Relaxed structures: Hg2SeTe

Films of Hg2SeTe with (11-20) faces were cut to different thicknesses. Each has the bulk's composition, and bare surfaces. The in-plane lattice was held at the bulk's, and all atoms relaxed.

Hg2SeTe (P3m1), relaxed in LDA (GPAW):
{"group": "P3m1", "cell": {"a": 4.418, "c": 7.236}, "sites": [["Hg", "1a", 0, 0, 0.486], ["Hg", "1b", "1/3", "2/3", 0.0121], ["Se", "1a", 0, 0, 0.1226], ["Te", "1b", "1/3", "2/3", 0.6273]]}

The (11-20) surface of Hg2SeTe (P3m1), 4.4 Å film, relaxed in LDA (GPAW):
8
Lattice="7.2363 0 0 0 7.6519 0 0 0 15.2098" pbc="T T F"
Te 2.587 3.987 6.135
Se 6.182 6.235 6.423
Hg 0.121 4.048 7.256
Hg 3.788 6.135 7.363
Hg 3.788 2.309 7.847
Hg 0.121 0.222 7.954
Se 6.182 2.409 8.787
Te 2.587 0.161 9.074

The (11-20) surface of Hg2SeTe (P3m1), 8.8 Å film, relaxed in LDA (GPAW):
16
Lattice="7.2363 0 0 0 7.6519 0 0 0 19.6294" pbc="T T F"
Te 2.654 3.708 6.13
Se 6.281 6.425 6.506
Hg 0.189 4.209 7.126
Hg 3.832 5.938 7.095
Hg 3.623 2.669 8.479
Se 6.264 2.535 8.746
Hg 7.095 7.62 8.667
Te 2.655 0.054 8.807
Te 2.655 3.88 10.822
Se 6.264 6.361 10.883
Hg 7.095 3.794 10.962
Hg 3.623 6.495 11.151
Hg 0.189 0.383 12.503
Hg 3.832 2.112 12.534
Se 6.281 2.599 13.124
Te 2.654 7.534 13.5
